Relaxed structures from a DFT study of Ru on La's site in La2O3 (P-3m1)

They can include metastable forms and reference structures, such as a clean host or a free molecule. Learned potentials proposed many of the starting structures, and made any amorphous part.

A periodic cell (La23O36Ru, charge -1, atomic moments summing to 1.9 μB), relaxed in r2SCAN:
60
Lattice="7.8705 0 -6.1266 -3.9353 6.8161 -6.1266 3.9353 6.8161 6.1266" pbc="T T T"
O 3.931 9.095 -8.52
O 5.913 5.747 -8.367
O 1.975 5.699 -8.287
La 1.98 7.982 -7.763
La 3.956 4.55 -7.659
La 5.896 7.998 -7.691
O 5.662 3.647 -6.259
O 4.01 6.903 -6.161
O 5.852 10.139 -6.228
O 2.071 10.186 -6.158
O 1.92 3.426 -6.093
O 0.01 6.759 -6.067
O 7.85 6.852 -6.107
La 3.92 2.326 -4.578
La -1.985 5.653 -4.649
La 1.897 5.669 -4.59
La 5.861 5.674 -4.645
La 7.89 9.043 -4.596
La 0.082 9.112 -4.65
La 3.963 9.071 -4.631
La 5.947 12.542 -4.625
Ru 8.725 2.787 -4.23
O 7.861 4.533 -4.065
O -1.994 7.987 -4.136
O 5.668 1.054 -3.965
O 2.002 7.922 -3.951
O 7.872 11.317 -3.968
O 3.993 11.352 -3.974
O -0.026 4.52 -3.901
O 3.892 4.592 -3.902
O 5.914 7.937 -3.934
O 5.912 5.648 -2.186
O 9.818 5.714 -2.197
O 0.043 9.037 -2.234
O 3.943 9.082 -2.169
O 7.875 9.052 -2.157
O 2.027 12.506 -2.173
O -0.015 2.266 -2.102
O 3.876 2.314 -2.051
O 1.92 5.651 -2.093
La 0.002 11.356 -1.56
La 7.895 4.525 -1.529
La 3.938 4.585 -1.49
La 1.979 7.941 -1.507
La 5.915 7.933 -1.51
La 3.967 11.356 -1.521
La 1.899 1.114 -1.391
La -0.081 4.518 -1.405
La 9.85 7.957 -1.414
O 0.006 13.315 -0.163
O 7.823 6.783 -0.059
O 3.951 6.82 -0.011
O 1.976 10.195 0.012
O 1.943 3.422 0.148
La 2.042 5.694 1.523
La 5.997 5.73 1.532
La 3.942 9.1 1.548
O 4.044 4.577 2.115
O 1.99 7.962 2.213
O 5.9 7.979 2.22

A periodic cell (La23O36Ru, charge +1, atomic moments summing to 1.9 μB), relaxed in r2SCAN:
60
Lattice="7.8705 0 -6.1266 -3.9353 6.8161 -6.1266 3.9353 6.8161 6.1266" pbc="T T T"
O 5.912 5.694 -8.351
O 1.88 5.783 -8.336
La 3.836 4.62 -7.681
La 5.855 7.888 -7.582
La 1.934 8.027 -7.583
O 3.934 9.088 -7.228
O 1.983 3.495 -6.245
O 4.013 6.483 -6.09
O 7.838 6.571 -6.085
O -0.196 6.962 -6.086
O 6.153 10.453 -6.087
O 7.851 0.47 -6.042
O 6.323 3.188 -6.04
Ru 7.873 2.272 -4.927
La 3.934 9.086 -4.673
La 4.063 2.223 -4.617
La 2.032 5.615 -4.643
La 5.994 5.604 -4.631
La -1.993 5.812 -4.617
La -0.111 9.044 -4.636
La 7.9 9.173 -4.644
La 5.922 12.612 -4.631
O -0.04 4.583 -4.098
O 4.027 4.482 -3.976
O 1.97 7.934 -4.034
O 5.918 7.964 -4.033
O 3.917 11.364 -4.036
O 7.875 11.466 -3.975
O 6.299 1.4 -3.884
O 7.905 4.069 -3.884
O -2.396 8.162 -3.883
O 0.001 2.274 -2.401
O 3.942 2.258 -2.224
O 1.995 5.611 -2.194
O 6.038 5.707 -2.211
O 9.823 5.68 -2.222
O -0.045 8.956 -2.213
O 3.936 9.088 -2.17
O 7.918 9.145 -2.194
O 1.893 12.508 -2.192
La 1.92 1.174 -1.577
La -0.009 4.486 -1.576
La 4.055 4.594 -1.556
La 1.993 7.897 -1.553
La 5.938 8.001 -1.552
La 9.896 7.974 -1.578
La -0.018 11.231 -1.553
La 3.877 11.366 -1.557
La 7.949 4.536 -1.458
O 4.001 6.76 -0.117
O 1.889 10.198 -0.117
O 5.575 3.509 0.036
O 8.098 6.907 0.039
O 1.571 3.158 0.085
La 3.937 9.09 1.389
La 1.863 5.593 1.512
La 5.817 5.661 1.484
O 1.96 7.897 2.029
O 5.955 7.971 2.029
O 3.839 4.494 2.153

A periodic cell (La23O36Ru, charge +1, atomic moments summing to 3.8 μB), relaxed in r2SCAN:
60
Lattice="7.8705 0 -6.1266 -3.9353 6.8161 -6.1266 3.9353 6.8161 6.1266" pbc="T T T"
O 5.94 5.703 -8.377
O 1.886 5.716 -8.248
La 3.864 4.617 -7.689
La 5.84 7.9 -7.574
La 1.876 7.999 -7.559
O 3.889 9.068 -7.293
O 4.114 6.492 -6.09
O 7.88 6.567 -6.098
O -0.207 6.997 -6.089
O 6.11 10.37 -6.071
O 7.787 0.529 -6
O 6.34 3.106 -5.99
Ru 7.742 2.203 -4.825
La 2.04 5.636 -4.693
La -0.085 9.127 -4.665
La 3.961 9.087 -4.691
La 3.994 2.211 -4.63
La 5.989 5.609 -4.619
La -1.971 5.805 -4.62
La 7.902 9.162 -4.635
La 5.869 12.576 -4.579
O -0.03 4.592 -4.134
O 1.985 7.972 -4.113
O 4.013 4.476 -4.034
O 5.939 7.952 -4.027
O 3.908 11.353 -3.989
O 7.878 11.475 -3.99
O 7.927 3.966 -3.917
O -2.462 8.222 -3.922
O 6.068 1.227 -3.796
O 0.002 2.308 -2.358
O 3.936 2.24 -2.258
O 1.976 5.699 -2.331
O 6.057 5.698 -2.233
O 9.814 5.665 -2.194
O -0.061 8.963 -2.214
O 3.945 9.067 -2.171
O 7.926 9.148 -2.18
O 1.895 12.534 -2.119
La 1.949 1.224 -1.571
La 0.076 4.532 -1.604
La 3.96 4.556 -1.559
La 1.982 7.916 -1.604
La 5.954 7.977 -1.565
La 9.888 7.957 -1.597
La -0.026 11.237 -1.532
La 3.854 11.337 -1.529
La 7.923 4.534 -1.443
O 2.131 3.554 -0.208
O 1.896 10.193 -0.095
O 5.938 10.225 -0.083
O 3.908 6.726 -0.038
O 8.014 6.846 0.027
O 5.578 3.547 0.063
La 3.928 9.08 1.403
La 1.94 5.602 1.474
La 5.815 5.656 1.512
O 1.958 7.91 2.068
O 5.918 7.959 2.071
O 3.882 4.522 2.242

A periodic cell (La23O36Ru, charge +3, atomic moments summing to 1.8 μB), relaxed in r2SCAN:
60
Lattice="7.8705 0 -6.1266 -3.9353 6.8161 -6.1266 3.9353 6.8161 6.1266" pbc="T T T"
O 5.879 5.817 -8.456
O 3.851 9.053 -8.459
O 1.925 5.912 -8.412
La 3.924 4.611 -7.671
La 5.874 7.921 -7.519
La 1.946 7.984 -7.398
O 5.668 3.855 -6.222
O 5.833 10.233 -6.171
O -0.028 6.9 -6.061
O 3.995 6.911 -6.112
O 2.051 10.142 -6.108
O 2.127 3.495 -6.034
O 7.766 6.741 -6.034
O 6.655 1.604 -4.684
La 3.94 2.402 -4.668
La -2.031 5.611 -4.723
La 5.975 12.514 -4.675
La 5.892 5.698 -4.608
La 7.894 9.077 -4.569
La 1.944 5.611 -4.484
La 0.074 9.004 -4.548
La 3.974 9.096 -4.507
Ru 8.159 2.452 -4.298
O -0.038 4.537 -3.976
O -2.236 8.158 -3.96
O 7.833 11.331 -3.958
O 4.001 11.379 -3.974
O 7.927 4.234 -3.946
O 1.998 7.91 -3.882
O 5.916 7.969 -3.88
O 3.955 4.6 -3.829
O 9.778 5.657 -2.292
O 1.998 12.487 -2.272
O -0.005 2.247 -2.234
O 3.996 2.261 -2.179
O -0.03 8.96 -2.199
O 6.027 5.671 -2.096
O 3.966 9.127 -2.052
O 7.936 9.073 -2.137
O 1.952 5.568 -1.97
La 1.924 1.094 -1.565
La 0.003 11.327 -1.587
La 3.96 11.427 -1.565
La -0.169 4.519 -1.505
La 4.065 4.584 -1.495
La 1.993 7.922 -1.463
La 9.894 7.906 -1.494
La 5.971 7.986 -1.488
La 7.946 4.51 -1.386
O 0.056 13.249 -0.186
O 3.947 6.781 0.015
O 1.908 10.274 0.007
O 8.073 6.866 0.096
O 1.279 3.013 0.278
La 2.007 5.745 1.453
La 5.947 5.707 1.494
La 3.953 9.1 1.479
O 3.91 4.469 1.998
O 1.993 7.922 2.11
O 5.964 7.993 2.101

A periodic cell (La23O36Ru, charge -3), relaxed in r2SCAN:
60
Lattice="7.8705 0 -6.1266 -3.9353 6.8161 -6.1266 3.9353 6.8161 6.1266" pbc="T T T"
O 3.898 9.014 -8.483
O 1.967 5.639 -8.358
O 5.903 5.671 -8.29
La 5.907 8.014 -7.809
La 3.919 4.515 -7.678
La 1.964 7.917 -7.742
O 5.566 3.513 -6.266
O 5.87 10.131 -6.232
O 2.054 10.188 -6.196
O 0.052 6.617 -6.146
O 3.846 6.812 -6.14
La 5.813 5.661 -4.662
La 7.866 9.004 -4.654
La 3.91 9.069 -4.688
La 5.95 12.517 -4.669
La 3.91 2.276 -4.57
La -1.965 5.601 -4.625
La 1.895 5.674 -4.593
La -0.031 9.157 -4.622
Ru 8.895 2.844 -4.112
O 7.746 4.61 -4.131
O -1.892 7.814 -4.137
O 5.667 1.011 -3.961
O 1.972 7.914 -3.955
O 5.872 7.923 -4.008
O 3.975 11.349 -4.031
O 7.863 11.289 -4.002
O 3.868 4.55 -3.895
O -0.008 4.49 -3.843
O 5.872 5.652 -2.206
O 7.83 9.045 -2.236
O 0.097 9.059 -2.181
O 3.934 9.076 -2.243
O 2.018 12.499 -2.17
O 1.925 5.641 -2.085
O 9.779 5.76 -2.13
O -0.02 2.265 -2.042
O 3.871 2.263 -2.034
La 7.876 4.435 -1.69
La -0.049 11.364 -1.591
La 3.928 4.538 -1.471
La 1.994 7.925 -1.506
La 5.889 7.921 -1.546
La 3.95 11.341 -1.544
La -0.049 4.517 -1.355
La 9.796 7.996 -1.414
La 1.879 1.086 -1.338
O 0.021 13.304 -0.151
O 0.018 6.873 -0.023
O 4.008 6.866 -0.049
O 7.756 6.935 -0.017
O 2.05 10.151 0.023
O 5.828 10.207 0.003
O 2.065 3.482 0.105
La 1.967 5.607 1.545
La 5.995 5.748 1.505
La 3.924 9.076 1.575
O 4.071 4.639 2.126
O 1.978 7.965 2.223
O 5.869 7.97 2.279

A periodic cell (La23O36Ru, charge -2, atomic moments summing to 1 μB), relaxed in r2SCAN:
60
Lattice="7.8705 0 -6.1266 -3.9353 6.8161 -6.1266 3.9353 6.8161 6.1266" pbc="T T T"
O 3.928 9.059 -8.507
O 1.967 5.668 -8.328
O 5.904 5.689 -8.319
La 1.986 7.955 -7.77
La 3.93 4.52 -7.668
La 5.888 7.978 -7.711
O 5.608 3.551 -6.262
O 3.919 6.856 -6.165
O 5.849 10.121 -6.22
O 2.069 10.184 -6.198
O 0.002 6.679 -6.113
O 7.854 6.83 -6.128
La 3.924 9.059 -4.656
La 3.915 2.289 -4.591
La -1.988 5.635 -4.634
La 5.851 5.636 -4.638
La 1.892 5.671 -4.603
La 7.868 9.016 -4.623
La -0.008 9.124 -4.643
La 5.944 12.518 -4.649
Ru 8.823 2.813 -4.214
O -1.937 7.889 -4.068
O 5.674 1.025 -3.98
O 7.816 4.573 -4.035
O 1.966 7.918 -3.96
O 5.885 7.909 -3.976
O 3.976 11.345 -4.012
O 7.862 11.292 -3.984
O -0.024 4.501 -3.882
O 3.875 4.564 -3.912
O 5.884 5.641 -2.187
O 9.803 5.714 -2.154
O 0.041 9.04 -2.196
O 7.846 9.037 -2.203
O 3.926 9.073 -2.21
O 2.018 12.497 -2.188
O -0.026 2.254 -2.086
O 3.879 2.275 -2.068
O 1.913 5.649 -2.11
La 7.871 4.474 -1.574
La -0.016 11.351 -1.571
La 3.913 4.548 -1.489
La 1.971 7.931 -1.516
La 5.892 7.918 -1.531
La 3.953 11.35 -1.539
La 1.891 1.095 -1.393
La -0.062 4.506 -1.403
La 9.817 7.965 -1.42
O 0.035 13.299 -0.152
O 3.969 6.843 -0.04
O 7.779 6.85 -0.043
O 2.006 10.165 0.011
O 5.832 10.224 0.003
O 2.046 3.466 0.084
La 1.992 5.633 1.525
La 5.983 5.73 1.513
La 3.919 9.081 1.55
O 4.05 4.594 2.124
O 1.972 7.949 2.213
O 5.876 7.969 2.236

A periodic cell (La23O36Ru, atomic moments summing to 2.9 μB), relaxed in r2SCAN:
60
Lattice="7.8705 0 -6.1266 -3.9353 6.8161 -6.1266 3.9353 6.8161 6.1266" pbc="T T T"
O 4.001 9.131 -8.57
O 5.907 5.74 -8.383
O 1.967 5.724 -8.272
La 1.985 7.997 -7.753
La 3.948 4.559 -7.655
La 5.925 7.961 -7.646
O 5.683 3.663 -6.26
O 4.044 6.93 -6.181
O 5.849 10.142 -6.24
O 2.101 10.167 -6.172
O 1.935 3.436 -6.081
O 0.009 6.788 -6.065
O 7.828 6.856 -6.112
La -2.003 5.64 -4.661
La 0.101 9.059 -4.654
La 3.926 2.335 -4.573
La 1.901 5.653 -4.585
La 5.875 5.68 -4.636
La 3.976 9.071 -4.616
La 7.889 9.068 -4.586
La 5.943 12.566 -4.608
Ru 8.645 2.737 -4.253
O 7.872 4.516 -4.054
O -2.026 7.983 -4.121
O 7.856 11.33 -3.961
O 3.996 11.356 -3.973
O 5.698 1.096 -3.947
O -0.031 4.528 -3.918
O 3.908 4.6 -3.895
O 2.01 7.908 -3.946
O 5.925 7.943 -3.921
O 0.031 9.026 -2.26
O 5.922 5.658 -2.172
O 9.824 5.705 -2.234
O 3.948 9.083 -2.151
O 2.011 12.484 -2.195
O 0.001 2.268 -2.117
O 1.928 5.627 -2.062
O 7.886 9.061 -2.144
O 3.865 2.328 -2.02
La -0.006 11.342 -1.569
La 3.971 4.604 -1.497
La 7.907 4.568 -1.486
La 1.978 7.945 -1.51
La 5.929 7.948 -1.503
La 3.969 11.356 -1.526
La 1.902 1.076 -1.437
La -0.108 4.526 -1.439
La 9.865 7.953 -1.425
O 0.001 13.323 -0.18
O 7.861 6.756 -0.064
O 3.933 6.823 0
O 1.954 10.204 0.009
O 1.793 3.339 0.278
La 2.034 5.749 1.513
La 5.982 5.707 1.524
La 3.953 9.104 1.537
O 4 4.544 2.063
O 1.992 7.975 2.205
O 5.915 7.961 2.2

A periodic cell (La23O36Ru, charge +2, atomic moments summing to 2.8 μB), relaxed in r2SCAN:
60
Lattice="7.8705 0 -6.1266 -3.9353 6.8161 -6.1266 3.9353 6.8161 6.1266" pbc="T T T"
O 5.909 5.696 -8.369
O 1.86 5.8 -8.329
La 3.817 4.643 -7.694
La 5.847 7.873 -7.552
La 1.927 8.041 -7.552
O 3.935 9.086 -7.211
O 2.006 3.492 -6.232
O 4.051 6.481 -6.08
O 7.835 6.536 -6.09
O -0.228 6.986 -6.09
O 6.133 10.487 -6.076
O 7.851 0.58 -6.024
O 6.413 3.138 -6.026
Ru 7.871 2.272 -4.899
La 3.934 9.086 -4.654
La 4.049 2.223 -4.63
La 2.052 5.6 -4.644
La 6.005 5.628 -4.625
La -1.986 5.8 -4.626
La -0.094 9.027 -4.624
La 7.901 9.198 -4.644
La 5.896 12.608 -4.622
O -0.038 4.592 -4.116
O 4.054 4.478 -3.988
O 1.971 7.92 -4.033
O 5.929 7.971 -4.033
O 3.905 11.37 -4.035
O 7.866 11.492 -3.985
O 6.363 1.446 -3.861
O 7.911 3.988 -3.863
O -2.465 8.199 -3.86
O 0.001 2.274 -2.429
O 3.944 2.255 -2.245
O 2.01 5.588 -2.196
O 6.064 5.713 -2.205
O 9.819 5.679 -2.243
O -0.05 8.935 -2.203
O 3.936 9.087 -2.155
O 7.932 9.167 -2.195
O 1.868 12.507 -2.194
La 1.929 1.169 -1.615
La -0.011 4.497 -1.613
La 4.085 4.595 -1.571
La 1.999 7.881 -1.556
La 5.949 8.014 -1.553
La 9.888 7.968 -1.613
La -0.031 11.209 -1.564
La 3.86 11.368 -1.558
La 7.967 4.53 -1.427
O 3.985 6.739 -0.105
O 1.881 10.224 -0.103
O 5.555 3.476 0.045
O 8.132 6.92 0.034
O 1.477 3.102 0.1
La 3.938 9.09 1.367
La 1.87 5.606 1.5
La 5.795 5.649 1.483
O 1.952 7.895 2.012
O 5.962 7.965 2.009
O 3.822 4.476 2.144

A periodic cell (La23O36Ru, charge +5), relaxed in r2SCAN:
60
Lattice="7.8705 0 -6.1266 -3.9353 6.8161 -6.1266 3.9353 6.8161 6.1266" pbc="T T T"
O 5.285 8.29 -10.008
O 5.919 5.718 -8.422
O 1.841 5.813 -8.274
La 3.835 4.679 -7.722
La 5.848 7.835 -7.484
La 1.891 8.059 -7.48
O 3.934 9.084 -7.33
O 2.166 3.4 -6.113
O 7.834 6.449 -6.11
O -0.302 7.031 -6.111
O 7.852 0.705 -6.008
O 6.526 3.07 -6.013
O 4.155 6.521 -6.04
O 6.052 10.563 -6.04
Ru 7.874 2.272 -4.893
La 3.937 2.24 -4.701
La -1.943 5.703 -4.696
La 2.115 5.56 -4.645
La 6.009 5.697 -4.593
La -0.037 8.991 -4.593
La 3.931 9.088 -4.638
La 7.899 9.271 -4.645
La 5.835 12.575 -4.592
O 0.007 4.589 -4.131
O 4.114 4.484 -3.986
O 1.985 7.888 -4.025
O 5.943 8 -4.024
O 3.872 11.373 -4.025
O 7.833 11.541 -3.985
O 6.507 1.512 -3.884
O 7.897 3.839 -3.884
O -0.002 2.271 -2.433
O 3.961 2.235 -2.3
O 9.793 5.676 -2.298
O 2.04 5.548 -2.216
O 7.948 9.211 -2.218
O 1.822 12.501 -2.215
O 6.086 5.725 -2.148
O -0.052 8.911 -2.149
O 3.934 9.087 -2.102
La 1.948 1.158 -1.673
La -0.006 4.519 -1.67
La 9.864 7.96 -1.672
La 4.109 4.56 -1.598
La 2.002 7.82 -1.576
La 5.997 8.047 -1.575
La -0.07 11.205 -1.598
La 3.806 11.391 -1.579
La 8 4.552 -1.354
O 3.828 6.653 0.014
O 8.205 6.964 0.015
O 1.88 10.403 0.014
O 1.367 3.04 0.112
O 5.538 3.37 0.081
La 1.937 5.691 1.428
La 3.937 9.087 1.353
La 5.731 5.611 1.48
O 1.926 7.936 1.997
O 5.936 7.922 1.994
O 3.799 4.423 2.142

A periodic cell (La23O36Ru, charge +5, atomic moments summing to 1.9 μB), relaxed in r2SCAN:
60
Lattice="7.8705 0 -6.1266 -3.9353 6.8161 -6.1266 3.9353 6.8161 6.1266" pbc="T T T"
O 5.41 7.873 -9.915
O 1.825 5.754 -8.225
O 5.876 5.516 -8.126
La 3.752 4.616 -7.633
La 5.873 7.842 -7.488
La 1.878 7.954 -7.422
O 2.248 10.191 -6.369
O 5.757 10.155 -6.307
O 3.903 6.987 -6.187
O 2.064 3.443 -6.052
O 7.759 6.834 -6.082
O -0.128 6.914 -6.124
O 7.834 0.341 -5.989
O 6.488 2.866 -5.841
Ru 7.868 1.88 -4.882
La 4.05 2.277 -4.58
La 5.921 5.868 -4.572
La 7.879 9.126 -4.594
La -2.021 5.575 -4.515
La 1.979 5.609 -4.518
La -0.242 8.882 -4.522
La 3.858 9.127 -4.53
La 5.836 12.576 -4.493
O 4.075 4.57 -4.022
O 7.923 4.594 -4.011
O -0.012 4.585 -3.939
O 1.877 7.905 -3.947
O 5.87 8.053 -3.906
O 3.906 11.397 -3.911
O 7.749 11.408 -3.94
O 6.411 1.202 -3.762
O 8.018 3.276 -3.489
O 0.056 2.255 -2.331
O 9.966 5.709 -2.258
O 3.97 2.309 -2.179
O 6.018 5.792 -2.18
O -0.103 8.922 -2.197
O 1.814 12.486 -2.208
O 7.931 9.167 -2.1
O 2.036 5.532 -2.002
O 3.869 9.102 -2.029
La 1.976 1.112 -1.617
La 4.171 4.587 -1.556
La 9.885 7.967 -1.609
La -0.043 11.177 -1.598
La 0.003 4.435 -1.457
La 1.934 7.882 -1.504
La 5.923 8.067 -1.467
La 3.797 11.394 -1.469
La 7.984 4.721 -1.349
O 8.102 6.819 0.036
O 1.81 10.342 0.022
O 3.985 6.761 0.072
O 1.396 2.797 0.283
La 5.868 5.669 1.514
La 2.119 5.787 1.455
La 4.013 9.108 1.454
O 3.912 4.348 1.966
O 6.039 7.944 2.073
O 1.982 7.978 2.066

A periodic cell (La23O36Ru, charge +4, atomic moments summing to 0.9 μB), relaxed in r2SCAN:
60
Lattice="7.8705 0 -6.1266 -3.9353 6.8161 -6.1266 3.9353 6.8161 6.1266" pbc="T T T"
O 5.279 8.277 -9.997
O 5.924 5.713 -8.426
O 1.85 5.818 -8.278
La 3.837 4.672 -7.717
La 5.85 7.825 -7.473
La 1.891 8.067 -7.504
O 3.938 9.077 -7.243
O 2.153 3.422 -6.131
O 7.829 6.484 -6.117
O -0.279 7.015 -6.113
O 6.086 10.558 -6.06
O 7.838 0.645 -6.022
O 6.516 3.089 -6.017
O 4.15 6.486 -6.045
Ru 7.872 2.269 -4.893
La 3.966 2.237 -4.674
La -1.959 5.716 -4.691
La 2.104 5.574 -4.647
La 6.024 5.667 -4.572
La -0.063 9.002 -4.597
La 3.939 9.091 -4.637
La 7.898 9.253 -4.637
La 5.865 12.591 -4.595
O -0.001 4.594 -4.144
O 4.101 4.48 -3.981
O 1.979 7.903 -4.028
O 5.942 7.992 -4.016
O 3.882 11.372 -4.026
O 7.845 11.525 -3.98
O 6.467 1.5 -3.869
O 7.899 3.895 -3.875
O -0.006 2.275 -2.448
O 3.94 2.24 -2.29
O 9.808 5.681 -2.296
O 2.023 5.559 -2.216
O -0.066 8.907 -2.161
O 7.954 9.198 -2.201
O 1.835 12.503 -2.219
O 6.079 5.725 -2.137
O 3.933 9.093 -2.084
La 1.931 1.158 -1.667
La -0.006 4.508 -1.671
La 9.876 7.951 -1.668
La 4.094 4.569 -1.596
La 1.992 7.834 -1.569
La 5.992 8.038 -1.558
La -0.057 11.204 -1.602
La 3.821 11.401 -1.574
La 8.002 4.543 -1.387
O 3.859 6.665 -0.019
O 8.168 6.942 0.011
O 1.872 10.377 -0.009
O 1.389 3.078 0.103
O 5.517 3.387 0.07
La 3.935 9.088 1.344
La 1.933 5.664 1.441
La 5.754 5.62 1.472
O 1.931 7.931 1.984
O 5.942 7.931 1.975
O 3.812 4.434 2.137

A periodic cell (La23O36Ru, charge +4, atomic moments summing to 0.9 μB), relaxed in r2SCAN:
60
Lattice="7.8705 0 -6.1266 -3.9353 6.8161 -6.1266 3.9353 6.8161 6.1266" pbc="T T T"
O 3.947 9.062 -8.548
O 5.879 5.769 -8.355
O 1.918 5.775 -8.253
La 3.838 4.649 -7.632
La 1.902 7.99 -7.497
La 5.914 7.91 -7.368
O 1.98 10.139 -6.165
O 7.622 13.196 -6.208
O 2.008 3.441 -6.104
O 7.771 6.777 -6.102
O 3.963 6.934 -6.136
O -0.086 7.008 -6.094
O 5.774 10.207 -6.137
O 6.551 3.036 -5.713
La 3.85 2.278 -4.697
La -2.096 5.583 -4.703
La -0.002 9.149 -4.688
La 1.944 5.697 -4.639
La 5.895 12.452 -4.611
La 5.951 5.787 -4.533
La 3.914 9.108 -4.505
La 7.944 9.092 -4.468
Ru 7.577 2.423 -4.284
O 4.031 4.562 -4.137
O 6.173 1.292 -3.963
O 7.885 4.204 -3.97
O -0.063 4.59 -4.045
O 1.938 7.984 -3.966
O 5.927 7.993 -3.873
O 3.906 11.357 -3.892
O 7.819 11.333 -3.837
O 3.998 2.235 -2.337
O 9.734 5.583 -2.33
O 1.965 5.694 -2.263
O -0.189 8.934 -2.303
O -0.014 2.308 -2.198
O 6.031 5.711 -2.201
O 1.95 12.557 -2.131
O 3.89 9.1 -2.041
O 7.996 9.132 -1.944
La 0.05 4.569 -1.612
La 3.977 4.552 -1.591
La 1.903 7.942 -1.569
La -0.052 11.306 -1.556
La 1.989 1.219 -1.532
La 9.937 7.788 -1.518
La 5.916 7.995 -1.459
La 3.881 11.404 -1.498
La 7.904 4.57 -1.365
O 2.308 3.591 -0.178
O 3.915 6.743 0.009
O 7.986 6.733 0.066
O 1.81 10.303 0.105
O 1.095 1.622 1.257
La 2.088 5.651 1.394
La 3.903 9.104 1.476
La 5.896 5.707 1.558
O 5.9 8.001 2.107
O 3.984 4.532 2.169
O 1.991 7.903 2.151

A periodic cell (La23O36Ru, charge +1, atomic moments summing to 1.9 μB), relaxed in r2SCAN:
60
Lattice="7.8705 0 -6.1266 -3.9353 6.8161 -6.1266 3.9353 6.8161 6.1266" pbc="T T T"
O 5.924 5.685 -8.377
O 1.887 5.771 -8.319
La 3.842 4.617 -7.681
La 5.867 7.857 -7.561
La 1.931 8.031 -7.597
O 3.944 9.068 -7.211
O 2.018 3.483 -6.231
O 7.832 0.392 -6.08
O 4.09 6.458 -6.08
O 7.823 6.573 -6.108
O -0.211 6.953 -6.077
O 6.156 10.449 -6.074
O 6.431 3.128 -6.035
Ru 7.886 2.256 -4.927
La 2.05 5.601 -4.653
La 3.951 9.076 -4.666
La 4.051 2.207 -4.61
La 6.011 5.603 -4.602
La -1.983 5.777 -4.637
La -0.093 9.034 -4.638
La 7.906 9.169 -4.633
La 5.935 12.611 -4.633
O -0.017 4.572 -4.109
O 4.043 4.469 -3.973
O 1.991 7.921 -4.035
O 5.931 7.954 -4.005
O 3.92 11.35 -4.032
O 7.877 11.458 -3.963
O 6.282 1.387 -3.87
O 7.911 4.077 -3.863
O -2.454 8.184 -3.909
O 0.001 2.266 -2.41
O 3.929 2.237 -2.231
O 2.002 5.612 -2.216
O 6.034 5.698 -2.176
O 9.829 5.664 -2.23
O -0.044 8.945 -2.208
O 7.932 9.143 -2.181
O 1.903 12.497 -2.201
O 3.942 9.081 -2.143
La 1.904 1.167 -1.558
La 0.009 4.482 -1.594
La 1.993 7.882 -1.561
La 9.903 7.946 -1.586
La -0.015 11.235 -1.551
La 3.878 11.369 -1.559
La 7.963 4.519 -1.462
La 4.042 4.567 -1.549
La 5.958 7.994 -1.537
O 3.963 6.726 -0.098
O 1.886 10.242 -0.073
O 1.631 3.203 0.047
O 5.549 3.454 0.04
O 8.102 6.902 0.034
La 3.936 9.077 1.384
La 1.879 5.571 1.503
La 5.823 5.646 1.485
O 1.958 7.89 2.024
O 5.949 7.952 2.014
O 3.854 4.481 2.16
